Crystal record: Mo2Ru3IrCo2 (Pmm2)

This crystal was modelled from Ta2Ru3IrCo2 (Pmm2; itself made from TaCo3 by substitution) by replacing Ta by Mo.

r2SCAN: meta-GGA DFT (VASP), gave the structure
PBEsol: plane-wave DFT (VASP), relaxed for itself
SevenNet-0: machine-learned potential, relaxed for itself

Computing times, on virtual CPUs of a shared Intel Xeon server
Method | k-points | One run
r2SCAN (VASP) | 10×10×5 | not given
r2SCAN (GPAW) | 10×10×5 | 7.9 min on 8 CPUs
PBEsol (VASP) | 10×10×5 | not given
SevenNet-0 | n/a | under 1 s on 1 CPU
One run is the wall time to compute the 8-atom cell from scratch, at fixed geometry with those k-points, plus any analysis of its bands, orbitals and charges, which differs between methods.

The properties listed below are for a state with no moment on Co. The density of states is a broadened average over interpolated bands, and can be 20% or more from the value at the Fermi level itself.

Formation energy (eV/atom): r2SCAN gives 0.004, PBEsol gives −0.071, SevenNet-0 gives −0.085
Volume per atom (Å³): r2SCAN gives 13.26, PBEsol gives 13.04, SevenNet-0 gives 13.67
Bulk modulus (GPa): SevenNet-0 gives 244
Density of states at E_F (states/eV per atom): r2SCAN gives 0.72, PBEsol gives 0.79

It has no band gap in r2SCAN, and the states at the Fermi level are mainly Ru d and Co d.

At 0 K, SevenNet-0 finds no imaginary vibration in a supercell of 32 atoms.

The crystal is orthorhombic, Pmm2 (No. 25), with a = 3.761 Å, b = 3.774 Å, c = 7.472 Å. Its sites are Co 1c (1/2, 0, 0.756), 1d (1/2, 1/2, 0.997); Ru 1b (0, 1/2, 0.756), 1c (1/2, 0, 0.241), 1d (1/2, 1/2, 0.507); Mo 1a (0, 0, 0.992), 1a (0, 0, 0.508); Ir 1b (0, 1/2, 0.243).